Relaxed structures from a DFT study of Ag on C's site in SiC (F-43m)

They can include metastable forms, forms that only their symmetry keeps from distorting, and reference structures, such as a clean host or a free molecule. Many lattices were held, and may come from another functional.

A supercell with the defect (1 Ag, 31 C and 32 Si atoms, charge +3), relaxed in r2SCAN:
64
Lattice="0 8.7081 0 -8.7081 0 0 0 0 8.7081" pbc="T T T"
Si -4.333 0.001 0
Si -2.198 2.177 0
Si 0 4.376 0
Si -6.532 6.51 0
Ag -7.619 1.088 1.089
C -3.266 1.089 1.088
C -5.414 3.294 1.1
C -1.117 3.294 1.077
C -7.62 5.443 1.088
C -3.266 5.443 1.088
C -5.414 7.592 1.077
C -1.117 7.592 1.1
Si -2.198 0.001 2.177
Si -4.333 2.177 2.177
Si -6.532 4.376 2.177
Si -2.207 4.385 2.194
Si -4.324 6.501 2.194
Si 0 6.51 2.177
Si -0.24 2.417 2.416
Si -6.291 8.469 2.417
C -5.414 1.1 3.294
C -1.117 1.078 3.294
C -7.608 3.294 3.294
C -3.269 3.269 3.268
C -5.44 5.44 3.268
C -1.091 5.446 3.268
C -7.631 7.592 3.294
C -3.262 7.617 3.268
Si 0 0.001 4.375
Si -6.532 2.177 4.375
Si -2.207 2.195 4.384
Si -4.35 4.358 4.358
Si -0.017 4.385 4.384
Si -6.514 6.501 4.385
Si -2.181 6.528 4.358
Si -4.324 8.692 4.384
C -7.62 1.089 5.443
C -3.266 1.089 5.443
C -5.44 3.269 5.439
C -1.091 3.269 5.446
C -7.62 5.443 5.443
C -3.266 5.443 5.443
C -5.44 7.617 5.446
C -1.091 7.617 5.439
Si -6.532 0.001 6.51
Si -4.324 2.195 6.501
Si 0 2.177 6.51
Si -6.514 4.385 6.501
Si -2.181 4.358 6.527
Si -4.35 6.528 6.527
Si -0.017 6.501 6.501
Si -2.207 8.692 6.501
C -5.414 1.078 7.591
C -1.117 1.1 7.591
C -7.631 3.294 7.591
C -3.262 3.269 7.617
C -5.44 5.446 7.617
C -1.091 5.44 7.617
C -7.608 7.592 7.591
C -3.269 7.617 7.617
Si -6.292 2.417 8.469
Si -0.24 8.469 8.468
Si -4.324 4.385 8.691
Si -2.207 6.501 8.691

A supercell with the defect (1 Ag, 107 C and 108 Si atoms, charge +3), relaxed in r2SCAN:
216
Lattice="0 13.0622 0 -13.0622 0 0 0 0 13.0622" pbc="T T T"
Si -8.673 -0.001 -0.001
Si -2.212 2.178 -0.001
Si -0.001 4.389 -0.001
Si -10.884 10.85 -0.001
Ag -11.977 1.085 1.092
C -7.613 1.088 1.089
C -3.272 1.088 1.089
C -9.765 3.297 1.098
C -5.443 3.268 1.089
C -1.122 3.299 1.078
C -11.974 5.449 1.089
C -7.606 5.457 1.094
C -3.281 5.458 1.083
C -9.794 7.62 1.089
C -5.443 7.619 1.088
C -1.092 7.62 1.089
C -11.974 9.79 1.089
C -7.605 9.782 1.083
C -3.281 9.782 1.094
C -9.763 11.94 1.078
C -1.121 11.941 1.098
C -5.443 11.971 1.089
Si -2.211 -0.001 2.178
Si -8.673 2.178 2.178
Si -4.365 2.181 2.181
Si -10.884 4.389 2.178
Si -6.524 4.36 2.181
Si -2.227 4.404 2.195
Si -8.702 6.538 2.181
Si -4.364 6.541 2.183
Si -0.004 6.542 2.181
Si -10.881 8.698 2.181
Si -6.522 8.699 2.183
Si -2.183 8.701 2.181
Si -8.659 10.836 2.195
Si -4.361 10.88 2.181
Si -0.001 10.851 2.178
Si -6.521 13.058 2.181
Si -0.247 2.426 2.424
Si -10.637 12.816 2.424
C -9.763 1.099 3.299
C -5.443 1.088 3.269
C -1.121 1.079 3.298
C -11.964 3.299 3.299
C -7.617 3.268 3.268
C -3.274 3.27 3.272
C -9.794 5.445 3.268
C -5.444 5.446 3.269
C -1.094 5.451 3.272
C -11.974 7.62 3.269
C -7.617 7.619 3.269
C -3.269 7.621 3.269
C -9.792 9.788 3.272
C -5.442 9.793 3.269
C -1.091 9.794 3.268
C -11.983 11.941 3.298
C -7.611 11.968 3.272
C -3.268 11.971 3.268
Si -0.001 -0.001 4.388
Si -10.884 2.178 4.389
Si -6.524 2.182 4.359
Si -2.226 2.193 4.403
Si -8.704 4.358 4.358
Si -4.365 4.365 4.365
Si -0.018 4.404 4.404
Si -10.881 6.539 4.359
Si -6.53 6.532 4.36
Si -2.188 6.542 4.365
Si -8.698 8.698 4.365
Si -4.355 8.707 4.36
Si -0.004 8.701 4.36
Si -10.869 10.836 4.403
Si -6.521 10.874 4.365
Si -2.181 10.881 4.358
Si -8.659 13.044 4.404
Si -4.361 13.058 4.36
C -11.974 1.088 5.449
C -9.794 3.268 5.446
C -5.444 3.268 5.446
C -7.62 5.443 5.443
C -3.269 5.445 5.446
C -9.794 7.619 5.446
C -5.443 7.619 5.444
C -1.092 7.621 5.446
C -7.617 9.794 5.446
C -3.266 9.796 5.443
C -5.442 11.971 5.446
C -1.091 11.971 5.445
C -7.605 1.095 5.458
C -3.281 1.083 5.458
C -1.095 3.27 5.451
C -11.968 5.458 5.458
C -11.979 9.782 5.458
C -9.792 11.968 5.451
Si -8.703 2.182 6.539
Si -4.363 2.182 6.54
Si -0.004 2.181 6.542
Si -10.881 4.36 6.539
Si -6.53 4.36 6.532
Si -2.188 4.365 6.542
Si -8.703 6.532 6.532
Si -4.358 6.534 6.535
Si -0.006 6.541 6.541
Si -10.881 8.699 6.54
Si -6.528 8.705 6.535
Si -2.183 8.707 6.532
Si -8.698 10.874 6.542
Si -4.355 10.88 6.532
Si -0.004 10.88 6.538
Si -10.881 13.058 6.542
Si -6.522 13.057 6.541
Si -2.183 13.058 6.538
C -9.794 1.088 7.62
C -5.443 1.09 7.62
C -1.092 1.088 7.62
C -11.974 3.268 7.62
C -7.617 3.268 7.619
C -3.269 3.268 7.621
C -9.794 5.446 7.619
C -5.443 5.444 7.62
C -1.092 5.446 7.621
C -11.973 7.619 7.62
C -7.619 7.619 7.62
C -3.267 7.619 7.62
C -9.794 9.793 7.621
C -5.443 9.795 7.62
C -1.092 9.793 7.619
C -11.974 11.971 7.62
C -7.617 11.971 7.621
C -3.269 11.971 7.619
Si -10.881 2.181 8.698
Si -6.522 2.182 8.7
Si -2.182 2.182 8.701
Si -8.697 4.365 8.698
Si -4.355 4.36 8.707
Si -0.004 4.36 8.701
Si -10.88 6.54 8.7
Si -6.528 6.534 8.705
Si -2.183 6.532 8.707
Si -8.703 8.707 8.707
Si -4.358 8.705 8.705
Si -0.006 8.699 8.699
Si -10.881 10.88 8.701
Si -6.53 10.88 8.707
Si -2.188 10.874 8.698
Si -8.702 13.059 8.701
Si -4.364 13.057 8.699
Si -0.004 13.058 8.698
C -11.974 1.088 9.79
C -7.606 1.083 9.783
C -3.281 1.095 9.782
C -9.792 3.271 9.789
C -5.442 3.268 9.794
C -1.091 3.268 9.794
C -7.617 5.445 9.794
C -3.266 5.443 9.797
C -11.979 5.457 9.783
C -9.794 7.62 9.794
C -5.443 7.619 9.796
C -1.092 7.619 9.794
C -11.968 9.782 9.782
C -7.62 9.796 9.797
C -3.269 9.794 9.794
C -9.794 11.972 9.794
C -5.444 11.971 9.794
C -1.094 11.968 9.788
Si -8.66 2.194 10.837
Si -10.868 4.403 10.837
Si -0.018 10.836 10.836
Si -2.227 13.044 10.836
Si -10.884 -0.001 10.85
Si -4.362 2.182 10.88
Si -0.001 2.178 10.85
Si -6.521 4.365 10.874
Si -2.181 4.358 10.881
Si -8.697 6.542 10.874
Si -4.355 6.532 10.88
Si -0.004 6.538 10.879
Si -10.881 8.701 10.88
Si -6.53 8.707 10.88
Si -2.188 8.698 10.875
Si -8.704 10.881 10.881
Si -4.365 10.874 10.875
Si -6.524 13.059 10.879
C -9.765 1.079 11.942
C -1.122 1.099 11.94
C -11.983 3.297 11.942
C -11.964 11.94 11.94
C -5.443 1.088 11.971
C -7.612 3.271 11.969
C -3.269 3.268 11.972
C -5.442 5.446 11.971
C -1.091 5.445 11.971
C -9.792 5.451 11.969
C -11.974 7.62 11.971
C -7.617 7.62 11.971
C -3.269 7.619 11.971
C -9.794 9.794 11.972
C -5.444 9.793 11.971
C -1.095 9.788 11.969
C -7.617 11.972 11.971
C -3.274 11.968 11.969
Si -10.641 2.422 12.818
Si -0.247 12.816 12.814
Si -8.66 4.403 13.045
Si -2.226 10.836 13.046
Si -6.521 2.181 13.058
Si -4.362 4.36 13.058
Si -10.881 6.542 13.058
Si -6.522 6.54 13.057
Si -2.182 6.539 13.058
Si -8.703 8.701 13.058
Si -4.363 8.699 13.058
Si -0.004 8.698 13.058
Si -6.524 10.88 13.058
Si -4.365 13.058 13.058

A supercell with the defect (1 Ag, 31 C and 32 Si atoms, charge +3), relaxed in HSE06 with r2SCAN's correction to the forces for the k-mesh:
64
Lattice="0 8.6873 0 -8.6873 0 0 0 0 8.6873" pbc="T T T"
Si -4.322 0.001 0
Si -2.192 2.172 0
Si -8.686 4.366 0
Si -6.515 6.495 0
Ag -7.602 1.085 1.087
C -3.259 1.085 1.087
C -5.403 3.285 1.099
C -1.115 3.285 1.075
C -7.602 5.429 1.087
C -3.259 5.429 1.087
C -5.403 7.573 1.075
C -1.115 7.573 1.099
Si -2.192 0.001 2.17
Si -4.322 2.172 2.17
Si -6.515 4.366 2.17
Si -2.202 4.375 2.187
Si -8.686 6.495 2.17
Si -4.312 6.486 2.187
Si -0.245 2.418 2.416
Si -6.269 8.443 2.416
C -5.403 1.097 3.287
C -1.115 1.073 3.287
C -7.591 3.285 3.287
C -3.261 3.259 3.261
C -5.428 5.426 3.261
C -1.089 5.431 3.261
C -7.614 7.573 3.287
C -3.256 7.598 3.261
Si -4.339 4.348 4.347
Si -2.175 6.513 4.347
Si -8.686 0.001 4.364
Si -6.515 2.172 4.364
Si -2.202 2.189 4.373
Si -0.015 4.375 4.373
Si -6.498 6.486 4.373
Si -4.312 8.672 4.373
C -7.602 1.085 5.431
C -3.259 1.085 5.431
C -5.428 3.259 5.428
C -1.089 3.259 5.433
C -7.602 5.429 5.431
C -3.259 5.429 5.431
C -5.428 7.598 5.433
C -1.089 7.598 5.428
Si -6.515 0.001 6.494
Si -8.686 2.172 6.494
Si -4.312 2.189 6.484
Si -2.175 4.348 6.511
Si -6.498 4.375 6.484
Si -4.339 6.513 6.511
Si -0.015 6.486 6.484
Si -2.202 8.672 6.484
C -5.403 1.073 7.574
C -1.115 1.097 7.574
C -7.614 3.285 7.574
C -3.256 3.259 7.6
C -5.428 5.431 7.6
C -1.089 5.426 7.6
C -7.591 7.573 7.574
C -3.261 7.598 7.6
Si -6.269 2.418 8.441
Si -0.245 8.443 8.441
Si -4.312 4.375 8.67
Si -2.202 6.486 8.67

A supercell with the defect (1 Ag, 31 C and 32 Si atoms, charge +3), relaxed in PBEsol with r2SCAN's correction to the forces for the k-mesh:
64
Lattice="0 8.7165 0 -8.7165 0 0 0 0 8.7165" pbc="T T T"
Si -4.336 0.002 0
Si -2.2 2.18 0
Si 0.001 4.381 0
Si -6.537 6.517 0
Ag -7.629 1.087 1.093
C -3.27 1.089 1.091
C -5.421 3.297 1.105
C -1.12 3.297 1.077
C -7.628 5.447 1.091
C -3.27 5.447 1.091
C -5.42 7.597 1.077
C -1.12 7.597 1.106
Si -2.2 0.001 2.179
Si -4.336 2.18 2.178
Si -6.537 4.381 2.178
Si -2.209 4.389 2.196
Si -4.328 6.508 2.196
Si 0.001 6.517 2.179
Si -0.242 2.422 2.421
Si -6.294 8.474 2.422
C -5.42 1.103 3.299
C -1.121 1.074 3.3
C -7.614 3.297 3.299
C -3.273 3.27 3.273
C -5.447 5.445 3.273
C -1.094 5.449 3.273
C -7.643 7.597 3.3
C -3.268 7.623 3.273
Si 0.001 0.001 4.38
Si -6.537 2.18 4.379
Si -2.209 2.197 4.388
Si -4.354 4.363 4.362
Si -0.017 4.389 4.388
Si -6.52 6.508 4.388
Si -2.183 6.534 4.362
Si -4.328 8.7 4.388
C -7.628 1.089 5.449
C -3.27 1.089 5.45
C -5.447 3.27 5.447
C -7.629 5.447 5.45
C -3.27 5.447 5.449
C -1.094 7.623 5.447
C -1.094 3.27 5.452
C -5.447 7.623 5.452
Si -6.537 0.002 6.515
Si -4.328 2.198 6.507
Si 0.001 2.18 6.516
Si -6.52 4.389 6.507
Si -2.183 4.363 6.533
Si -4.354 6.535 6.533
Si -0.017 6.508 6.507
Si -2.209 8.7 6.507
C -5.421 1.075 7.6
C -1.12 1.103 7.599
C -7.643 3.297 7.6
C -3.268 3.27 7.626
C -5.447 5.449 7.626
C -1.094 5.445 7.626
C -7.614 7.597 7.599
C -3.273 7.623 7.626
Si -6.296 2.421 8.475
Si -0.242 8.475 8.474
Si -4.328 4.389 8.699
Si -2.209 6.508 8.699
